Relaxed structures: SiO2

In SiO2, every Si atom was replaced by Ge or Sn. Each began in the structure of SiO2, and the atoms and the lattice relaxed within its symmetry.

GeO2 (P6222), unstable to distortion according to a learned potential, relaxed in LDA (VASP):
{"group": "P6_222", "cell": {"a": 5.337, "c": 5.876}, "sites": [["Ge", "3c", 0, 0.5, "2/3"], ["O", "6j", 0.1975, 0.3951, 0.5]]}

SnO2 (P6222), unstable to distortion according to a learned potential, relaxed in LDA (VASP):
{"group": "P6_222", "cell": {"a": 5.928, "c": 6.564}, "sites": [["O", "6j", 0.1973, 0.3946, 0.5], ["Sn", "3c", 0, 0.5, "2/3"]]}
